Relaxed structures: In3AlAs2Sb2

One point defect at a time was put into In3AlAs2Sb2: Sb-on-Al antisite; Sb vacancy; F interstitial. The perfect cell has 32 atoms. Its lattice was held, and the atoms relaxed.

In3AlAs2Sb2 (Amm2), relaxed in r2SCAN+D3(BJ)-ATM:
{"group": "Amm2", "cell": {"a": 4.377, "b": 8.796, "c": 12.406}, "sites": [["Al", "2b", 0.5, 0, 0.6159], ["As", "2a", 0, 0, 0.5096], ["As", "2a", 0, 0, 0.9995], ["In", "2b", 0.5, 0, 0.1175], ["In", "4d", 0, 0.2484, 0.3837], ["Sb", "4e", 0.5, 0.2407, 0.745]]}

A neutral Sb-on-Al antisite in In3AlAs2Sb2 (Amm2), 32-atom cell, relaxed in r2SCAN:
{"group": "Imm2", "cell": {"a": 8.831, "b": 17.572, "c": 12.464}, "sites": [["Al", "2b", 0, 0.5, 0.3788], ["Al", "4d", 0, 0.2614, 0.3874], ["As", "4d", 0, 0.1249, 0.9964], ["As", "4d", 0, 0.1472, 0.497], ["As", "4d", 0, 0.3738, 0.0018], ["As", "4d", 0, 0.3819, 0.4911], ["In", "2a", 0, 0, 0.8776], ["In", "2b", 0, 0.5, 0.8877], ["In", "4d", 0, 0.2511, 0.8799], ["In", "8e", 0.2467, 0.129, 0.6166], ["In", "8e", 0.2484, 0.1269, 0.1139], ["Sb", "2a", 0, 0, 0.3991], ["Sb", "4c", 0.2421, 0.5, 0.2489], ["Sb", "4c", 0.2472, 0, 0.2501], ["Sb", "8e", 0.2372, 0.2491, 0.2574]]}

A neutral Sb-on-Al antisite in In3AlAs2Sb2 (Amm2), 32-atom cell, relaxed in PBEsol:
{"group": "Imm2", "cell": {"a": 8.803, "b": 17.501, "c": 12.41}, "sites": [["Al", "2a", 0, 0, 0.3791], ["Al", "4d", 0, 0.239, 0.3872], ["As", "4d", 0, 0.1184, 0.4917], ["As", "4d", 0, 0.1263, 0.0021], ["As", "4d", 0, 0.3543, 0.4974], ["As", "4d", 0, 0.3751, 0.9961], ["In", "2a", 0, 0, 0.888], ["In", "2b", 0, 0.5, 0.8776], ["In", "4d", 0, 0.2489, 0.88], ["In", "8e", 0.2473, 0.3712, 0.617], ["In", "8e", 0.2484, 0.3731, 0.1135], ["Sb", "2b", 0, 0.5, 0.3977], ["Sb", "4c", 0.2419, 0, 0.2492], ["Sb", "4c", 0.2486, 0.5, 0.2494], ["Sb", "8e", 0.2376, 0.2512, 0.2573]]}

A neutral Sb-on-Al antisite in In3AlAs2Sb2 (Amm2), 32-atom cell, relaxed in r2SCAN+D3(BJ)-ATM:
{"group": "Imm2", "cell": {"a": 8.796, "b": 17.509, "c": 12.406}, "sites": [["Al", "2b", 0, 0.5, 0.6215], ["Al", "4d", 0, 0.2623, 0.6127], ["As", "4d", 0, 0.1249, 0.0037], ["As", "4d", 0, 0.1478, 0.5039], ["As", "4d", 0, 0.3738, 0.9981], ["As", "4d", 0, 0.3825, 0.5083], ["In", "2a", 0, 0, 0.1225], ["In", "2b", 0, 0.5, 0.1123], ["In", "4d", 0, 0.2511, 0.1201], ["In", "8e", 0.2461, 0.129, 0.3839], ["In", "8e", 0.2482, 0.1268, 0.8858], ["Sb", "2a", 0, 0, 0.5992], ["Sb", "4c", 0.2422, 0.5, 0.7516], ["Sb", "4c", 0.2463, 0, 0.7492], ["Sb", "8e", 0.2371, 0.2492, 0.7427]]}

A neutral Sb vacancy in In3AlAs2Sb2 (Amm2), 32-atom cell, relaxed in r2SCAN:
31
Lattice="0 -8.8313 0 8.786 -4.4156 6.2318 -8.786 4.4156 6.2318" pbc="T T T"
As 0.023 -4.347 0.135
Sb -2.201 -6.545 3.042
Sb 2.196 -6.528 3.01
Sb -2.499 -2.268 3.125
Sb 2.196 -2.277 3.158
In 0.015 -6.599 4.748
In 4.378 -6.599 4.748
In -5.011 -2.083 4.727
In 4.532 -11.095 4.773
In -4.379 -6.575 4.808
In -0.139 -2.263 4.773
As -4.44 -4.334 6.191
As 4.419 -8.835 6.294
As 0.024 -4.452 6.293
As 4.368 -4.452 6.293
As -0.026 -0.003 6.294
As -4.416 0.068 6.367
Al 2.196 -9.192 7.371
Al 6.582 -8.798 7.712
In -6.589 -4.464 7.717
In -2.233 -4.436 7.681
In 6.626 -4.436 7.681
Al -2.189 0.033 7.712
Al -6.589 0.086 7.708
In 2.196 -4.66 7.89
Sb 2.196 -2.151 9.298
Sb -2.192 -2.129 9.273
Sb -1.894 -6.684 9.356
In 0.618 -6.499 10.959
In -0.014 -2.159 11.039
As 0.047 -8.75 12.423

A neutral Sb vacancy in In3AlAs2Sb2 (Amm2), 32-atom cell, relaxed in PBEsol:
31
Lattice="0 -8.8031 0 8.7503 -4.4016 6.2049 -8.7503 4.4016 6.2049" pbc="T T T"
As 0.024 -4.33 0.118
Sb -2.19 -6.525 3.029
Sb 2.188 -6.507 2.992
Sb -2.467 -2.264 3.116
Sb 2.188 -2.271 3.143
In 0.018 -6.58 4.729
In 4.358 -6.58 4.729
In -4.984 -2.053 4.667
In -4.36 -6.541 4.79
In -0.124 -2.267 4.778
In 4.499 -2.267 4.778
As -4.427 -4.293 6.146
As 4.409 -8.805 6.266
As 0.033 -4.456 6.294
As 4.342 -4.456 6.294
As -0.034 -0.002 6.266
As -4.399 0.072 6.323
Al 2.188 -9.175 7.336
In -2.238 -4.423 7.65
In 6.613 -4.423 7.65
Al 6.567 -8.773 7.672
In -6.563 -4.448 7.678
Al -2.191 0.03 7.672
Al -6.563 0.084 7.663
In 2.188 -4.673 7.903
Sb -2.185 -2.123 9.234
Sb -1.908 -6.666 9.321
Sb 2.188 -2.162 9.266
In 0.609 -6.454 10.872
In -0.015 -2.139 10.995
As 0.052 -8.695 12.351

A neutral Sb vacancy in In3AlAs2Sb2 (Amm2), 32-atom cell, relaxed in r2SCAN+D3(BJ)-ATM:
31
Lattice="0 -8.7959 0 8.7544 -4.398 6.2031 -8.7544 4.398 6.2031" pbc="T T T"
As 0.023 -4.331 0.128
Sb -2.191 -6.517 3.026
Sb 2.189 -6.5 2.996
Sb -2.483 -2.259 3.112
Sb 2.189 -2.268 3.143
In 0.015 -6.568 4.729
In 4.362 -6.568 4.729
In -4.994 -2.069 4.686
In 4.511 -11.051 4.76
In -4.365 -6.547 4.782
In -0.134 -2.256 4.76
As -4.427 -4.309 6.153
As 4.403 -8.794 6.27
As 0.033 -4.437 6.278
As 4.344 -4.437 6.278
As -0.026 0.002 6.27
As -4.4 0.067 6.331
Al 2.189 -9.149 7.344
In -2.229 -4.418 7.641
In 6.607 -4.418 7.641
Al 6.562 -8.763 7.672
In -6.566 -4.444 7.679
Al -2.185 0.032 7.672
Al -6.566 0.085 7.668
In 2.189 -4.684 7.888
Sb 2.189 -2.154 9.25
Sb -2.186 -2.12 9.229
Sb -1.894 -6.657 9.315
In 0.617 -6.467 10.889
In -0.012 -2.149 10.985
As 0.049 -8.707 12.356

A neutral F interstitial in In3AlAs2Sb2 (Amm2), 32-atom cell, relaxed in r2SCAN:
33
Lattice="0 -8.8313 0 8.786 -4.4156 6.2318 -8.786 4.4156 6.2318" pbc="T T T"
As 0.025 -4.425 0.055
Sb -2.224 -6.474 3.004
Sb 2.197 -6.502 3.04
Sb 2.197 -2.258 2.975
Sb -2.162 -2.246 3.012
In -0.04 -6.537 4.747
In 4.434 -6.537 4.747
In -4.445 -2.18 4.656
In 4.36 -10.914 4.789
In -4.379 -6.603 4.805
In 0.033 -2.083 4.789
As -4.382 -4.348 6.189
As 0.012 -4.332 6.199
As 4.381 -4.332 6.199
As -0.126 -8.702 6.294
As 4.52 -8.702 6.294
F 2.197 -1.736 6.256
As -4.418 -0.009 6.287
Al 2.197 -9.192 7.355
Al 6.643 -8.77 7.615
Al -6.589 0.02 7.618
Al -2.249 0.061 7.615
In -6.589 -4.369 7.652
In -2.184 -4.367 7.666
In 2.197 -4.441 7.727
In 6.577 -4.367 7.666
Sb 2.197 -6.896 9.087
Sb -2.231 -6.661 9.244
Sb -2.168 -2.058 9.236
Sb 2.197 -2.156 9.362
In 0.052 -6.595 10.888
In -0.014 -2.188 11.036
As -0.011 -8.764 12.421

A neutral F interstitial in In3AlAs2Sb2 (Amm2), 32-atom cell, relaxed in PBEsol:
33
Lattice="0 -8.8031 0 8.7503 -4.4016 6.2049 -8.7503 4.4016 6.2049" pbc="T T T"
As 0.026 -4.416 0.047
Sb -2.22 -6.455 2.993
Sb 2.188 -6.481 3.028
Sb 2.188 -2.252 2.968
Sb -2.157 -2.239 2.997
In -4.433 -2.175 4.631
In -0.041 -6.508 4.726
In 4.417 -6.508 4.726
In 4.352 -10.873 4.763
In -4.361 -6.582 4.792
In 0.023 -2.07 4.763
As -4.363 -4.331 6.165
As 0.017 -4.311 6.172
As 4.358 -4.311 6.172
F 2.188 -1.749 6.234
As -0.118 -8.669 6.263
As 4.494 -8.669 6.263
As -4.4 -0.015 6.252
Al 2.188 -9.159 7.328
Al 6.616 -8.745 7.578
In -6.562 -4.358 7.625
In -2.17 -4.353 7.633
In 6.546 -4.353 7.633
Al -6.562 0.02 7.583
Al -2.24 0.059 7.578
In 2.188 -4.43 7.707
Sb 2.188 -6.889 9.037
Sb -2.218 -6.641 9.202
Sb -2.155 -2.053 9.198
Sb 2.188 -2.148 9.327
In 0.059 -6.576 10.836
In -0.014 -2.18 10.997
As -0.011 -8.733 12.37

A neutral F interstitial in In3AlAs2Sb2 (Amm2), 32-atom cell, relaxed in r2SCAN+D3(BJ)-ATM:
33
Lattice="0 -8.7959 0 8.7544 -4.398 6.2031 -8.7544 4.398 6.2031" pbc="T T T"
As 0.026 -4.411 0.054
Sb 2.189 -6.476 3.027
Sb -2.217 -6.447 2.991
Sb 2.189 -2.251 2.958
Sb -2.153 -2.238 2.998
In -4.43 -2.17 4.631
In -0.04 -6.51 4.727
In 4.417 -6.51 4.727
In 4.345 -10.867 4.766
In -4.362 -6.578 4.786
In 0.033 -2.071 4.766
As -4.365 -4.329 6.161
As 0.014 -4.312 6.17
As 4.364 -4.312 6.17
F 2.189 -1.735 6.223
As -0.125 -8.666 6.268
As 4.503 -8.666 6.268
As -4.402 -0.013 6.257
Al 2.189 -9.153 7.323
Al 6.621 -8.736 7.578
In -6.566 -4.351 7.616
In -2.174 -4.349 7.63
In 6.552 -4.349 7.63
Al -6.566 0.017 7.58
Al -2.243 0.06 7.578
In 2.189 -4.423 7.694
Sb 2.189 -6.873 9.041
Sb -2.224 -6.636 9.201
Sb -2.16 -2.049 9.195
Sb 2.189 -2.146 9.322
In 0.053 -6.568 10.834
In -0.015 -2.18 10.989
As -0.011 -8.727 12.364
